Relaxed structures: K2NiF4

In K2NiF4, every Ni atom was replaced by Mg, Mn or Co. Each began in the structure of K2NiF4, and the atoms and the lattice relaxed within its symmetry.

K2NiF4 (started in I4/mmm), spin-polarized, relaxed in r2SCAN (GPAW):
{"group": "Fmmm", "cell": {"a": 5.631, "b": 5.633, "c": 12.962}, "sites": [["F", "8e", 0.25, 0.25, 0], ["F", "8i", 0, 0, 0.1545], ["K", "8i", 0, 0, 0.3547], ["Ni", "4a", 0, 0, 0]]}

K2NiF4 (started in I4/mmm), spin-polarized, relaxed in PBE+U (SIESTA):
{"group": "Fmmm", "cell": {"a": 5.751, "b": 5.752, "c": 13.172}, "sites": [["F", "8e", 0.25, 0.25, 0], ["F", "8i", 0, 0, 0.1545], ["K", "8i", 0, 0, 0.3545], ["Ni", "4a", 0, 0, 0]]}

K2MgF4 (I4/mmm), relaxed in PBE (Quantum ESPRESSO):
{"group": "I4/mmm", "cell": {"a": 4.032, "c": 13.33}, "sites": [["F", "4c", 0, 0.5, 0], ["F", "4e", 0, 0, 0.1521], ["K", "4e", 0, 0, 0.3521], ["Mg", "2a", 0, 0, 0]]}

K2MgF4 (I4/mmm), relaxed in r2SCAN (GPAW):
{"group": "I4/mmm", "cell": {"a": 3.944, "c": 13.058}, "sites": [["F", "4c", 0, 0.5, 0], ["F", "4e", 0, 0, 0.153], ["K", "4e", 0, 0, 0.3522], ["Mg", "2a", 0, 0, 0]]}

K2MgF4 (started in I4/mmm), relaxed in PBE+U (SIESTA):
{"group": "Fmmm", "cell": {"a": 5.708, "b": 5.71, "c": 13.271}, "sites": [["F", "8e", 0.25, 0.25, 0], ["F", "8i", 0, 0, 0.1533], ["K", "8i", 0, 0, 0.3527], ["Mg", "4a", 0, 0, 0]]}

K2MnF4 (I4/mmm), spin-polarized, relaxed in PBE (Quantum ESPRESSO):
{"group": "I4/mmm", "cell": {"a": 4.226, "c": 13.364}, "sites": [["F", "4c", 0, 0.5, 0], ["F", "4e", 0, 0, 0.1586], ["K", "4e", 0, 0, 0.3541], ["Mn", "2a", 0, 0, 0]]}

K2MnF4 (started in I4/mmm), spin-polarized, relaxed in r2SCAN (GPAW):
{"group": "Fmmm", "cell": {"a": 5.884, "b": 5.886, "c": 13.145}, "sites": [["F", "8e", 0.25, 0.25, 0], ["F", "8i", 0, 0, 0.1606], ["K", "8i", 0, 0, 0.3549], ["Mn", "4a", 0, 0, 0]]}

K2MnF4 (started in I4/mmm), spin-polarized, relaxed in PBE+U (SIESTA):
{"group": "Fmmm", "cell": {"a": 5.971, "b": 5.973, "c": 13.335}, "sites": [["F", "8e", 0.25, 0.25, 0], ["F", "8i", 0, 0, 0.1602], ["K", "8i", 0, 0, 0.354], ["Mn", "4a", 0, 0, 0]]}

K2CoF4 (Fmmm), spin-polarized, relaxed in PBE (Quantum ESPRESSO):
{"group": "Fmmm", "cell": {"a": 5.854, "b": 5.855, "c": 13.078}, "sites": [["Co", "4a", 0, 0, 0], ["F", "8e", 0.25, 0.25, 0], ["F", "8i", 0, 0, 0.1541], ["K", "8i", 0, 0, 0.3566]]}

K2CoF4 (Fmmm), spin-polarized, relaxed in PBE+U (SIESTA):
{"group": "Fmmm", "cell": {"a": 5.837, "b": 5.839, "c": 13.068}, "sites": [["Co", "4a", 0, 0, 0], ["F", "8e", 0.25, 0.25, 0], ["F", "8i", 0, 0, 0.1555], ["K", "8i", 0, 0, 0.3564]]}
